Crystal record: K2PbCl6 (P-3m1)

K2PbCl6 was derived from Cs2PbCl6 (P-3m1) by replacing Cs by K.

Method
HSE06: hybrid DFT (our DFT code), gave the structure
r2SCAN: meta-GGA DFT (our DFT code), relaxed for itself
HISS+SOC: hybrid DFT (our DFT code), relaxed for itself
PET-OMat-S: machine-learned potential, relaxed for itself

Computing times, on virtual CPUs of a shared AMD EPYC server
Method | k-points | One run
HSE06 (our DFT code) | 4×4×4 | 54 s on 2 CPUs
r2SCAN (our DFT code) | 4×4×4 | 28 s on 1 CPU
r2SCAN+rVV10 (VASP) | 4×4×4 | not given
mBEEF (VASP) | 4×4×4 | not given
HISS+SOC (our DFT code) | 3×3×3 | 1.9 min on 4 CPUs
PET-OMat-S | n/a | under 1 s on 1 CPU
One run is the wall time to compute the 9-atom cell from scratch, at fixed geometry with those k-points, plus any analysis of its bands, orbitals and charges, which differs between methods. Semilocal runs correct the energies, forces and stresses of HISS+SOC (our DFT code) for a coarse k-mesh, and a single run's time leaves them out.

A machine-learned potential finds that this structure, once disturbed, distorts and gains at least 29 meV per atom. HISS is a doubly range-separated hybrid on PBE, with exact exchange only at middle range.

Structure
{"space_group": "P-3m1 (No. 164)", "abc_angstrom": [7.216, 7.216, 6.336], "angles": [90, 90, 120], "sites": [["Cl", "6i", 0.3343, 0.1672, 0.224], ["K", "2d", 0.3333, 0.6667, 0.189], ["Pb", "1a", 0, 0, 0]]}

Pb has 6 Cl at 2.53 Å.

Properties
Property | HSE06 | r2SCAN | HISS+SOC | PET-OMat-S
Band gap (eV) | 2.64 | 1.50 | 3.26 | n/a
Formation energy (eV/atom) | −1.344 | −1.503 | n/a | −1.440
Volume per atom (Å³) | 31.74 | 29.23 | 30.61 | 33.05
Harmonic-mean electron mass (m_e) | n/a | 0.533 | 0.612 | n/a
Highest TO phonon at Γ (cm⁻¹) | 284 | 278 | 301 | 252

In HSE06 the gap is direct.

Stability
At 0 K, HSE06 finds it unstable, with imaginary vibration at the zone centre (down to 49i cm⁻¹).